Relaxed structures: BaZrTi2O7

In BaZrTi2O7, every Ti atom was replaced by Sn or Hf. Each began in the structure of BaZrTi2O7, and the atoms and the lattice relaxed within its symmetry.

BaZrTi2O7 (C2), relaxed in SCAN+rVV10 (VASP):
{"group": "C2", "cell": {"a": 7.522, "b": 8.967, "c": 4.991, "beta": 99.07}, "sites": [["Ba", "2a", 0, 0.0256, 0], ["O", "2b", 0, 0.2111, 0.5], ["O", "4c", 0.1237, 0.7902, 0.2557], ["O", "4c", 0.1732, 0.4583, 0.2292], ["O", "4c", 0.2028, 0.6463, 0.7733], ["Ti", "4c", 0.2194, 0.2885, 0.4348], ["Zr", "2a", 0, 0.6087, 0]]}

BaZrSn2O7 (C2), relaxed in PBEsol (VASP):
{"group": "C2", "cell": {"a": 7.57, "b": 8.948, "c": 5.229, "beta": 97.49}, "sites": [["Ba", "2a", 0, 0.0363, 0], ["O", "2b", 0, 0.2062, 0.5], ["O", "4c", 0.0999, 0.7958, 0.2418], ["O", "4c", 0.1771, 0.4657, 0.2152], ["O", "4c", 0.2008, 0.6269, 0.772], ["Sn", "4c", 0.2354, 0.293, 0.4419], ["Zr", "2a", 0, 0.6068, 0]]}

BaZrSn2O7 (C2), relaxed in r2SCAN (VASP):
{"group": "C2", "cell": {"a": 7.623, "b": 8.931, "c": 5.252, "beta": 97.44}, "sites": [["Ba", "2a", 0, 0.0382, 0], ["O", "2b", 0, 0.2067, 0.5], ["O", "4c", 0.1048, 0.7955, 0.2407], ["O", "4c", 0.1756, 0.4641, 0.2161], ["O", "4c", 0.1986, 0.6278, 0.7693], ["Sn", "4c", 0.2339, 0.2925, 0.4434], ["Zr", "2a", 0, 0.6072, 0]]}

BaZrHf2O7 (C2), relaxed in PBEsol (VASP):
{"group": "C2", "cell": {"a": 7.259, "b": 7.379, "c": 5.376, "beta": 90.68}, "sites": [["Ba", "2a", 0, 0.895, 0], ["Hf", "4c", 0.2349, 0.1783, 0.4676], ["O", "2b", 0, 0.7714, 0.5], ["O", "4c", 0.0338, 0.1899, 0.7395], ["O", "4c", 0.1958, 0.4435, 0.3214], ["O", "4c", 0.1961, 0.5508, 0.8447], ["Zr", "2a", 0, 0.3966, 0]]}

BaZrHf2O7 (C2), relaxed in r2SCAN (VASP):
{"group": "C2", "cell": {"a": 7.286, "b": 7.431, "c": 5.396, "beta": 90.5}, "sites": [["Ba", "2a", 0, 0.895, 0], ["Hf", "4c", 0.2356, 0.1778, 0.4671], ["O", "2b", 0, 0.7682, 0.5], ["O", "4c", 0.036, 0.1913, 0.7393], ["O", "4c", 0.1947, 0.5533, 0.8463], ["O", "4c", 0.1969, 0.4415, 0.3246], ["Zr", "2a", 0, 0.397, 0]]}

BaZrHf2O7 (C2), relaxed in SCAN+rVV10 (VASP):
{"group": "C2", "cell": {"a": 7.25, "b": 7.389, "c": 5.376, "beta": 90.58}, "sites": [["Ba", "2a", 0, 0.8935, 0], ["Hf", "4c", 0.236, 0.177, 0.4673], ["O", "2b", 0, 0.7695, 0.5], ["O", "4c", 0.0366, 0.1907, 0.7393], ["O", "4c", 0.1954, 0.5546, 0.8473], ["O", "4c", 0.1956, 0.4419, 0.3255], ["Zr", "2a", 0, 0.3964, 0]]}

BaZrHf2O7 (C2), held on the lattice of BaZrTi2O7, relaxed in HSE06 (VASP):
{"group": "C2", "cell": {"a": 7.516, "b": 9.119, "c": 4.984, "beta": 100.1}, "sites": [["Ba", "2a", 0, 0.0257, 0], ["Hf", "4c", 0.2337, 0.2902, 0.4285], ["O", "2b", 0, 0.2194, 0.5], ["O", "4c", 0.0866, 0.7928, 0.2511], ["O", "4c", 0.1836, 0.4692, 0.2185], ["O", "4c", 0.2044, 0.6267, 0.7745], ["Zr", "2a", 0, 0.609, 0]]}

BaZrHf2O7 (C2), held on the lattice of BaZrTi2O7, relaxed in PBEsol (VASP):
{"group": "C2", "cell": {"a": 7.502, "b": 9.037, "c": 4.98, "beta": 99.71}, "sites": [["Ba", "2a", 0, 0.03, 0], ["Hf", "4c", 0.2379, 0.2908, 0.4311], ["O", "2b", 0, 0.2232, 0.5], ["O", "4c", 0.0799, 0.7945, 0.2503], ["O", "4c", 0.1888, 0.4699, 0.2138], ["O", "4c", 0.2019, 0.6204, 0.7633], ["Zr", "2a", 0, 0.6075, 0]]}

BaZrHf2O7 (C2), held on the lattice of BaZrTi2O7, relaxed in r2SCAN (VASP):
{"group": "C2", "cell": {"a": 7.55, "b": 9.062, "c": 5.002, "beta": 99.54}, "sites": [["Ba", "2a", 0, 0.0309, 0], ["Hf", "4c", 0.2356, 0.2906, 0.4324], ["O", "2b", 0, 0.2203, 0.5], ["O", "4c", 0.0864, 0.7942, 0.2487], ["O", "4c", 0.1862, 0.4686, 0.2149], ["O", "4c", 0.2008, 0.623, 0.7637], ["Zr", "2a", 0, 0.6079, 0]]}

BaZrHf2O7 (C2), held on the lattice of BaZrTi2O7, relaxed in SCAN+rVV10 (VASP):
{"group": "C2", "cell": {"a": 7.523, "b": 8.967, "c": 4.991, "beta": 99.07}, "sites": [["Ba", "2a", 0, 0.0348, 0], ["Hf", "4c", 0.2369, 0.291, 0.4356], ["O", "2b", 0, 0.2208, 0.5], ["O", "4c", 0.0869, 0.7954, 0.2466], ["O", "4c", 0.1883, 0.4678, 0.212], ["O", "4c", 0.1984, 0.6205, 0.7554], ["Zr", "2a", 0, 0.6071, 0]]}
